Orthorhombic Y4Ni13C4 from first principles

The starting structure is Materials Project mp-1191870.

Method
VASP relaxed the atoms and the lattice in PBE, with PBE PAW potentials (C, Ni_pv, Y_sv), a 520 eV cutoff, Gaussian smearing of 0.1 eV and 3×3×7 k-points along the computed cell's own vectors. The spins are collinear and spin–orbit coupling is left out, so no moment has an orbital part. An atom's moment is the part within a sphere round it, so the atoms' moments needn't add up to the cell's.

Computing times, on virtual CPUs of a shared Intel Xeon server
Method | k-points | Work | Runs | Total CPU time
PBE (VASP) | 3×3×7 | 1 cell of 21 atoms, relaxed | 4 | 4.9 h
A total includes any relaxation, mostly from another method's geometry, and further runs for band edges, spin states, other properties or references, whose cells and meshes can differ.

The PBE formation energy is against the pure elements, each relaxed by the same method, and has no fitted corrections. In a test on known compounds, such values lay typically 0.05 eV per atom from measured enthalpies, and over 0.18 in one case of ten. It doesn't show whether the crystal is stable against other compounds.

Results
Property | Method and value
Net spin moment of the 21-atom cell | PBE gives 0.00 μB
Formation energy | PBE gives −0.343 eV/atom
Volume | PBE gives 12.91 Å³ per atom

In PBE the state given has no atom with a moment of 0.1 μB or more, and no gap or one of under 0.1 eV. Its spins started with sizes of 1.5 μB on Ni. The crystal was first relaxed from a start with parallel spins, and two other patterns of signs were then tried at that geometry. Both ended with much the same moments as the first. An order that wasn't tried may lie lower. The relaxation kept the symmetry of the atoms and their starting spins. Any distortions of under 0.02 Å were then averaged out.

Structure
The crystal is orthorhombic, Cmmm (No. 65), with a = 11.728 Å, b = 11.980 Å, c = 3.858 Å. These and the sites are of the conventional cell, and the computed one has 21 atoms.

Element | Site | Position | Spin moment in PBE (μB)
C | 4i | 0, 0.4431, 0 | 0.00
C | 4e | 1/4, 1/4, 0 | 0.00
Ni | 4f | 1/4, 1/4, 1/2 | 0.00
Ni | 2a | 0, 0, 0 | 0.00
Ni | 8p | 0.1078, 0.3234, 0 | 0.00
Ni | 8p | 0.1823, 0.1084, 0 | 0.00
Ni | 4h | 0.1224, 0, 1/2 | 0.00
Y | 4j | 0, 0.1887, 1/2 | 0.00
Y | 4h | 0.3483, 0, 1/2 | 0.00